Relaxed structures: K2Zn6O7

Films of K2Zn6O7 were cut with (100) or (110) faces. Each has the bulk's composition, and bare surfaces. The in-plane lattice was held at the bulk's, and all atoms relaxed.

K2Zn6O7 (P42/mnm), relaxed in PBEsol+D3 (SIESTA):
{"group": "P4_2/mnm", "cell": {"a": 10.756, "c": 3.319}, "sites": [["K", "4g", 0.1388, 0.8612, 0], ["O", "2b", 0, 0, 0.5], ["O", "4f", 0.1953, 0.1953, 0], ["O", "8i", 0.0001, 0.6907, 0.5], ["Zn", "4g", 0.123, 0.123, 0.5], ["Zn", "8i", 0.0898, 0.3509, 0]]}

The (100) surface of K2Zn6O7 (P42/mnm), 10.8 Å film, relaxed in r2SCAN (VASP):
30
Lattice="3.3259 0 0 0 10.8463 0 0 0 22.5935" pbc="T T F"
O 1.66 7.197 6.602
O 1.66 10.844 6.632
Zn 3.323 0.606 7.227
K 1.66 3.997 7.293
Zn 1.66 9.022 7.255
Zn 3.323 6.785 7.406
O 3.323 2.052 8.519
O 3.323 8.866 8.451
O 3.323 5.398 8.709
Zn 1.66 1.792 9.568
Zn 3.323 9.96 10.013
K 1.66 7.088 10.102
Zn 3.323 4.299 10.214
O 1.66 0.079 10.557
O 1.66 3.363 10.831
O 3.323 8.786 11.762
O 3.323 5.503 12.037
Zn 1.66 9.723 12.38
K 3.323 1.665 12.491
Zn 1.66 4.537 12.581
Zn 3.323 7.215 13.026
O 1.66 10.821 13.884
O 1.66 3.443 14.142
O 1.66 7.475 14.075
Zn 1.66 1.361 15.187
Zn 3.323 3.599 15.338
K 3.323 9.42 15.301
Zn 1.66 6.029 15.367
O 3.323 1.774 15.991
O 3.323 5.421 15.961

The (100) surface of K2Zn6O7 (P42/mnm), 10.8 Å film, relaxed in PBEsol (VASP):
30
Lattice="3.3188 0 0 0 10.8322 0 0 0 22.5935" pbc="T T F"
O 1.657 0.003 6.63
O 1.657 7.199 6.593
Zn 3.316 0.6 7.249
K 1.657 3.98 7.323
Zn 1.657 9.019 7.263
Zn 3.316 6.778 7.4
O 3.316 2.055 8.531
O 3.316 8.852 8.457
O 3.316 5.386 8.7
Zn 1.657 1.782 9.584
Zn 3.316 9.951 10.013
K 1.657 7.075 10.088
Zn 3.316 4.293 10.21
O 1.657 0.077 10.571
O 1.657 3.359 10.835
O 3.316 8.775 11.758
O 3.316 5.493 12.023
Zn 1.657 9.709 12.384
K 3.316 1.659 12.506
Zn 1.657 4.535 12.581
Zn 3.316 7.199 13.01
O 1.657 10.802 13.893
O 1.657 3.436 14.136
O 1.657 7.471 14.062
Zn 1.657 1.362 15.193
Zn 3.316 3.603 15.33
Zn 1.657 6.016 15.344
K 3.316 9.397 15.271
O 3.316 1.783 16
O 3.316 5.419 15.964

The (100) surface of K2Zn6O7 (P42/mnm), 10.8 Å film, relaxed in PBEsol+D3 (SIESTA):
30
Lattice="3.3187 0 0 0 10.7569 0 0 0 22.5935" pbc="T T F"
O 1.656 0.053 6.607
O 1.656 7.134 6.575
Zn 1.656 8.976 7.205
Zn 3.316 0.609 7.295
K 1.656 3.976 7.308
Zn 3.316 6.759 7.438
O 3.316 8.797 8.403
O 3.316 2.076 8.571
O 3.316 5.339 8.718
Zn 1.656 1.761 9.608
Zn 3.316 9.858 9.991
K 1.656 6.991 10.087
Zn 3.316 4.234 10.222
O 1.656 0.046 10.567
O 1.656 3.312 10.879
O 3.316 8.691 11.715
O 3.316 5.424 12.026
Zn 1.656 9.612 12.371
K 3.316 1.612 12.507
Zn 1.656 4.479 12.602
Zn 3.316 7.139 12.986
O 1.656 10.718 13.876
O 1.656 7.455 14.023
O 1.656 3.419 14.191
Zn 1.656 1.38 15.156
Zn 1.656 5.987 15.298
K 3.316 9.354 15.286
Zn 3.316 3.598 15.389
O 3.316 1.755 16.018
O 3.316 5.432 15.986

The (110) surface of K2Zn6O7 (P42/mnm), 7.7 Å film, relaxed in r2SCAN (VASP):
30
Lattice="15.339 0 0 0 3.3259 0 0 0 19.6767" pbc="T T F"
Zn 5.696 3.323 6.66
Zn 9.643 3.323 6.66
O 7.669 3.323 6.93
O 5.117 1.66 7.205
O 10.222 1.66 7.205
O 2.263 3.323 7.498
O 13.076 3.323 7.498
K 0 1.66 7.628
Zn 3.086 1.66 7.74
Zn 12.253 1.66 7.74
Zn 7.669 1.66 8.008
O 3.102 1.66 9.838
O 7.669 1.66 9.838
O 12.237 1.66 9.838
O 0 3.323 9.838
Zn 1.885 3.323 9.838
K 5.177 3.323 9.838
K 10.162 3.323 9.838
Zn 13.454 3.323 9.838
Zn 7.669 1.66 11.669
Zn 3.086 1.66 11.937
Zn 12.253 1.66 11.937
K 0 1.66 12.049
O 2.263 3.323 12.178
O 13.076 3.323 12.178
O 5.117 1.66 12.471
O 10.222 1.66 12.471
O 7.669 3.323 12.746
Zn 5.696 3.323 13.016
Zn 9.643 3.323 13.016

The (110) surface of K2Zn6O7 (P42/mnm), 7.7 Å film, relaxed in PBEsol (VASP):
30
Lattice="15.319 0 0 0 3.3188 0 0 0 19.6767" pbc="T T F"
Zn 5.686 3.316 6.641
Zn 9.633 3.316 6.641
O 7.66 3.316 6.927
O 5.067 1.657 7.15
O 10.252 1.657 7.15
O 2.227 3.316 7.532
O 13.092 3.316 7.532
K 0 1.657 7.638
Zn 3.078 1.657 7.736
Zn 12.241 1.657 7.736
Zn 7.66 1.657 8.009
O 3.114 1.657 9.838
O 7.66 1.657 9.838
O 12.206 1.657 9.838
O 0 3.316 9.838
Zn 1.893 3.316 9.838
K 5.164 3.316 9.838
K 10.155 3.316 9.838
Zn 13.426 3.316 9.838
Zn 7.66 1.657 11.668
Zn 3.078 1.657 11.941
Zn 12.241 1.657 11.941
K 0 1.657 12.038
O 2.227 3.316 12.145
O 13.092 3.316 12.145
O 5.067 1.657 12.526
O 10.252 1.657 12.526
O 7.66 3.316 12.749
Zn 5.686 3.316 13.036
Zn 9.633 3.316 13.036

The (110) surface of K2Zn6O7 (P42/mnm), 7.7 Å film, relaxed in PBEsol+D3 (SIESTA):
30
Lattice="15.2126 0 0 0 3.3187 0 0 0 19.6767" pbc="T T F"
Zn 5.645 3.316 6.617
Zn 9.568 3.316 6.617
O 7.606 3.316 6.892
O 5.088 1.656 7.232
O 10.124 1.656 7.232
O 2.216 3.316 7.541
O 12.996 3.316 7.541
K 0 1.656 7.634
Zn 3.09 1.656 7.765
Zn 12.122 1.656 7.765
Zn 7.606 1.656 7.998
O 3.127 1.656 9.838
O 7.606 1.656 9.838
O 12.086 1.656 9.838
O 0 3.316 9.838
Zn 1.902 3.316 9.838
K 5.194 3.316 9.838
K 10.018 3.316 9.838
Zn 13.311 3.316 9.838
Zn 7.606 1.656 11.678
Zn 3.09 1.656 11.911
Zn 12.122 1.656 11.911
K 0 1.656 12.043
O 2.216 3.316 12.136
O 12.996 3.316 12.136
O 5.088 1.656 12.445
O 10.124 1.656 12.445
O 7.606 3.316 12.785
Zn 5.645 3.316 13.059
Zn 9.568 3.316 13.059
